Relaxed structures: In2GaP2As

Superlattices of In2GaP2As and Al2GaP2As were built with (001) interfaces. Each has n planes of In and then n of Al, and n was varied. Indices refer to the conventional cell of the ordered crystal (Imm2). Each stands free: its atoms and lattice relaxed, so the two kinds of layer share one in-plane lattice. The two pure crystals are given unstrained, in the same structure.

In2GaP2As (Imm2), relaxed in MS2 (GPAW):
{"group": "Imm2", "cell": {"a": 4.117, "b": 12.325, "c": 5.835}, "sites": [["As", "2b", 0, 0.5, 0.7269], ["Ga", "2a", 0, 0, 0.9897], ["In", "4d", 0, 0.3323, 0.0051], ["P", "4d", 0, 0.1602, 0.7616]]}

AlInGaP2As (Pmm2), 1 + 1 superlattice, relaxed in MS2 (GPAW):
{"group": "Pmm2", "cell": {"a": 4.013, "b": 12.056, "c": 5.684}, "sites": [["Al", "2h", 0.5, 0.1647, 0.5039], ["As", "1b", 0, 0.5, 0.7395], ["As", "1c", 0.5, 0, 0.2409], ["Ga", "1a", 0, 0, 0.9866], ["Ga", "1d", 0.5, 0.5, 0.4934], ["In", "2g", 0, 0.3247, 0.0059], ["P", "2g", 0, 0.1576, 0.7337], ["P", "2h", 0.5, 0.3298, 0.2763]]}

AlInGaP2As (Pmm2), 2 + 2 superlattice, relaxed in PBE (VASP):
{"group": "Pmm2", "cell": {"a": 4.056, "b": 12.14, "c": 11.458}, "sites": [["Al", "2g", 0, 0.3284, 0.5068], ["Al", "2h", 0.5, 0.1713, 0.7491], ["As", "1b", 0, 0.5, 0.3839], ["As", "1b", 0, 0.5, 0.8554], ["As", "1c", 0.5, 0, 0.1074], ["As", "1c", 0.5, 0, 0.6303], ["Ga", "1a", 0, 0, 0.5061], ["Ga", "1a", 0, 0, 0.9811], ["Ga", "1d", 0.5, 0.5, 0.2562], ["Ga", "1d", 0.5, 0.5, 0.7327], ["In", "2g", 0, 0.3314, 0.9998], ["In", "2h", 0.5, 0.1676, 0.2565], ["P", "2g", 0, 0.1633, 0.8636], ["P", "2g", 0, 0.1642, 0.3915], ["P", "2h", 0.5, 0.3308, 0.6224], ["P", "2h", 0.5, 0.342, 0.1338]]}

AlInGaP2As (Pmm2), 2 + 2 superlattice, relaxed in MS2 (GPAW):
{"group": "Pmm2", "cell": {"a": 4.018, "b": 12.043, "c": 11.374}, "sites": [["Al", "2g", 0, 0.3284, 0.5062], ["Al", "2h", 0.5, 0.1712, 0.7493], ["As", "1b", 0, 0.5, 0.3841], ["As", "1b", 0, 0.5, 0.8561], ["As", "1c", 0.5, 0, 0.1079], ["As", "1c", 0.5, 0, 0.6307], ["Ga", "1a", 0, 0, 0.5067], ["Ga", "1a", 0, 0, 0.9822], ["Ga", "1d", 0.5, 0.5, 0.2573], ["Ga", "1d", 0.5, 0.5, 0.7334], ["In", "2g", 0, 0.3321, 0.9996], ["In", "2h", 0.5, 0.1669, 0.2555], ["P", "2g", 0, 0.164, 0.8641], ["P", "2g", 0, 0.1645, 0.3904], ["P", "2h", 0.5, 0.3303, 0.6222], ["P", "2h", 0.5, 0.3416, 0.1335]]}

Al2GaP2As (Imm2), relaxed in PBE (VASP):
{"group": "Imm2", "cell": {"a": 3.949, "b": 11.842, "c": 5.576}, "sites": [["Al", "4d", 0, 0.3285, 0.994], ["As", "2b", 0, 0.5, 0.2477], ["Ga", "2a", 0, 0, 0.0117], ["P", "4d", 0, 0.1678, 0.2513]]}

Al2GaP2As (Imm2), relaxed in MS2 (GPAW):
{"group": "Imm2", "cell": {"a": 3.921, "b": 11.773, "c": 5.542}, "sites": [["Al", "4d", 0, 0.3289, 0.0056], ["As", "2b", 0, 0.5, 0.7526], ["Ga", "2a", 0, 0, 0.9896], ["P", "4d", 0, 0.1682, 0.7482]]}
